Relaxed structures: Ti2CrZn

In Ti2CrZn, every Ti atom was replaced by Hf or Ta. Each began in the structure of Ti2CrZn, and the atoms and the lattice relaxed within its symmetry.

Ti2CrZn (P4/mmm), relaxed in PBEsol (our DFT code):
{"group": "P4/mmm", "cell": {"a": 3.062, "c": 6.077}, "sites": [["Cr", "1c", 0.5, 0.5, 0], ["Ti", "2g", 0, 0, 0.2281], ["Zn", "1d", 0.5, 0.5, 0.5]]}

Ti2CrZn (P4/mmm), relaxed in AM05 (VASP):
{"group": "P4/mmm", "cell": {"a": 3.058, "c": 6.086}, "sites": [["Cr", "1c", 0.5, 0.5, 0], ["Ti", "2g", 0, 0, 0.2277], ["Zn", "1d", 0.5, 0.5, 0.5]]}

Ti2CrZn (P4/mmm), relaxed in SCAN (VASP):
{"group": "P4/mmm", "cell": {"a": 3.086, "c": 6.097}, "sites": [["Cr", "1c", 0.5, 0.5, 0], ["Ti", "2g", 0, 0, 0.2275], ["Zn", "1d", 0.5, 0.5, 0.5]]}

Ti2CrZn (P4/mmm), relaxed in MS-PBEl (VASP):
{"group": "P4/mmm", "cell": {"a": 3.095, "c": 6.142}, "sites": [["Cr", "1c", 0.5, 0.5, 0], ["Ti", "2g", 0, 0, 0.2271], ["Zn", "1d", 0.5, 0.5, 0.5]]}

Ti2CrZn (P4/mmm), relaxed in HSE06 (our DFT code):
{"group": "P4/mmm", "cell": {"a": 3.088, "c": 6.186}, "sites": [["Cr", "1c", 0.5, 0.5, 0], ["Ti", "2g", 0, 0, 0.2207], ["Zn", "1d", 0.5, 0.5, 0.5]]}

Hf2CrZn (P4/mmm), relaxed in PBEsol (our DFT code):
{"group": "P4/mmm", "cell": {"a": 3.226, "c": 6.434}, "sites": [["Cr", "1c", 0.5, 0.5, 0], ["Hf", "2g", 0, 0, 0.2336], ["Zn", "1d", 0.5, 0.5, 0.5]]}

Hf2CrZn (P4/mmm), relaxed in AM05 (VASP):
{"group": "P4/mmm", "cell": {"a": 3.219, "c": 6.435}, "sites": [["Cr", "1c", 0.5, 0.5, 0], ["Hf", "2g", 0, 0, 0.233], ["Zn", "1d", 0.5, 0.5, 0.5]]}

Hf2CrZn (P4/mmm), relaxed in SCAN (VASP):
{"group": "P4/mmm", "cell": {"a": 3.237, "c": 6.402}, "sites": [["Cr", "1c", 0.5, 0.5, 0], ["Hf", "2g", 0, 0, 0.2317], ["Zn", "1d", 0.5, 0.5, 0.5]]}

Hf2CrZn (P4/mmm), relaxed in MS-PBEl (VASP):
{"group": "P4/mmm", "cell": {"a": 3.256, "c": 6.446}, "sites": [["Cr", "1c", 0.5, 0.5, 0], ["Hf", "2g", 0, 0, 0.231], ["Zn", "1d", 0.5, 0.5, 0.5]]}

Hf2CrZn (P4/mmm), relaxed in HSE06 (our DFT code):
{"group": "P4/mmm", "cell": {"a": 3.269, "c": 6.582}, "sites": [["Cr", "1c", 0.5, 0.5, 0], ["Hf", "2g", 0, 0, 0.2261], ["Zn", "1d", 0.5, 0.5, 0.5]]}

Ta2CrZn (P4/mmm), relaxed in PBEsol (our DFT code):
{"group": "P4/mmm", "cell": {"a": 3.125, "c": 6.142}, "sites": [["Cr", "1c", 0.5, 0.5, 0], ["Ta", "2g", 0, 0, 0.2359], ["Zn", "1d", 0.5, 0.5, 0.5]]}

Ta2CrZn (P4/mmm), relaxed in AM05 (VASP):
{"group": "P4/mmm", "cell": {"a": 3.119, "c": 6.147}, "sites": [["Cr", "1c", 0.5, 0.5, 0], ["Ta", "2g", 0, 0, 0.2353], ["Zn", "1d", 0.5, 0.5, 0.5]]}

Ta2CrZn (P4/mmm), relaxed in SCAN (VASP):
{"group": "P4/mmm", "cell": {"a": 3.122, "c": 6.161}, "sites": [["Cr", "1c", 0.5, 0.5, 0], ["Ta", "2g", 0, 0, 0.2345], ["Zn", "1d", 0.5, 0.5, 0.5]]}

Ta2CrZn (P4/mmm), relaxed in MS-PBEl (VASP):
{"group": "P4/mmm", "cell": {"a": 3.132, "c": 6.175}, "sites": [["Cr", "1c", 0.5, 0.5, 0], ["Ta", "2g", 0, 0, 0.2346], ["Zn", "1d", 0.5, 0.5, 0.5]]}

Ta2CrZn (P4/mmm), relaxed in HSE06 (our DFT code):
{"group": "P4/mmm", "cell": {"a": 3.141, "c": 6.222}, "sites": [["Cr", "1c", 0.5, 0.5, 0], ["Ta", "2g", 0, 0, 0.2332], ["Zn", "1d", 0.5, 0.5, 0.5]]}

Hf2CrZn (P4/mmm), held on the lattice of Ti2CrZn, relaxed in r2SCAN (our DFT code):
{"group": "P4/mmm", "cell": {"a": 3.088, "c": 6.133}, "sites": [["Cr", "1c", 0.5, 0.5, 0], ["Hf", "2g", 0, 0, 0.2383], ["Zn", "1d", 0.5, 0.5, 0.5]]}

Hf2CrZn (P4/mmm), held on the lattice of Ti2CrZn, relaxed in PBEsol (our DFT code):
{"group": "P4/mmm", "cell": {"a": 3.062, "c": 6.077}, "sites": [["Cr", "1c", 0.5, 0.5, 0], ["Hf", "2g", 0, 0, 0.239], ["Zn", "1d", 0.5, 0.5, 0.5]]}

Hf2CrZn (P4/mmm), held on the lattice of Ti2CrZn, relaxed in AM05 (VASP):
{"group": "P4/mmm", "cell": {"a": 3.058, "c": 6.085}, "sites": [["Cr", "1c", 0.5, 0.5, 0], ["Hf", "2g", 0, 0, 0.2385], ["Zn", "1d", 0.5, 0.5, 0.5]]}

Hf2CrZn (P4/mmm), held on the lattice of Ti2CrZn, relaxed in SCAN (VASP):
{"group": "P4/mmm", "cell": {"a": 3.087, "c": 6.095}, "sites": [["Cr", "1c", 0.5, 0.5, 0], ["Hf", "2g", 0, 0, 0.2373], ["Zn", "1d", 0.5, 0.5, 0.5]]}

Hf2CrZn (P4/mmm), held on the lattice of Ti2CrZn, relaxed in MS-PBEl (VASP):
{"group": "P4/mmm", "cell": {"a": 3.094, "c": 6.147}, "sites": [["Cr", "1c", 0.5, 0.5, 0], ["Hf", "2g", 0, 0, 0.2369], ["Zn", "1d", 0.5, 0.5, 0.5]]}

Hf2CrZn (P4/mmm), held on the lattice of Ti2CrZn, relaxed in HSE06 (our DFT code):
{"group": "P4/mmm", "cell": {"a": 3.087, "c": 6.19}, "sites": [["Cr", "1c", 0.5, 0.5, 0], ["Hf", "2g", 0, 0, 0.2328], ["Zn", "1d", 0.5, 0.5, 0.5]]}
